Crystal record: Ta3Nb3C5N (Pm)

This crystal was built from TaNbN2 (Pm; itself made from TaN by substitution) by replacing 83.3% of the N by C in an ordered pattern.

We optimised the atoms and lattice with plane-wave r2SCAN in VASP, keeping the symmetry. For comparison we relaxed it with PBE (VASP) and the machine-learned potential MACE-MPA-0.

Computing times, on virtual CPUs of a shared server
Method | k-points | Work | Runs | Total CPU time
r2SCAN (VASP) | 6×11×4 | 5 cells of 12 atoms, relaxed | 20 | 7.3 h
PBE (VASP) | 6×11×4 | 5 cells of 12 atoms, relaxed | 41 | 5.3 h
MACE-MPA-0 | n/a | 5 cells of 12 atoms, relaxed, with phonons and elastic constants | 702 | 14 min
This crystal was computed as one of a series. A total includes any relaxation, mostly from another method's geometry, and further runs for band edges, spin states, other properties or references, whose cells and meshes can differ.

The density of states is a broadened average over interpolated bands, and can be 20% or more from the value at the Fermi level itself. The formation energy's elemental references include diamond-cubic C.

data_Ta3Nb3C5N
_symmetry_space_group_name_H-M 'Pm'
_symmetry_Int_Tables_number 6
_cell_length_a 5.211
_cell_length_b 2.995
_cell_length_c 9.207
_cell_angle_alpha 90
_cell_angle_beta 91.14
_cell_angle_gamma 90
loop_
_atom_site_label
_atom_site_fract_x
_atom_site_fract_y
_atom_site_fract_z
C1 0.6057 0 0.0144
C2 0.7379 0 0.7213
C3 0.2433 0 0.7767
C4 0.0989 0 0.4902
C5 0.1571 0 0.1892
N1 0.6612 0 0.3136
Nb1 0.0157 0.5 0.6616
Nb2 0.52 0.5 0.8405
Nb3 0.5031 0 0.5189
Ta1 0.0104 0 0.974
Ta2 0.472 0.5 0.1682
Ta3 0.9744 0.5 0.3314

At 0 K, MACE-MPA-0 finds no imaginary vibration in a supercell of 48 atoms. Its r2SCAN energy of mixing from TaNbN2 and TaNbC2 in the Pm structure is −12 meV/atom.

Property | Method and value
Formation energy (eV/atom) | r2SCAN gives −0.437, PBE gives −0.344, MACE-MPA-0 gives −0.276
Volume per atom (Å³) | r2SCAN gives 11.97, PBE gives 12.03, MACE-MPA-0 gives 12.05
Bulk modulus (GPa) | MACE-MPA-0 gives 258
Density of states within 0.4 eV of E_F (states/eV per atom) | r2SCAN gives 0.37, PBE gives 0.40

It has no band gap in r2SCAN, and the states at the Fermi level are mainly Ta d, Nb d and C p.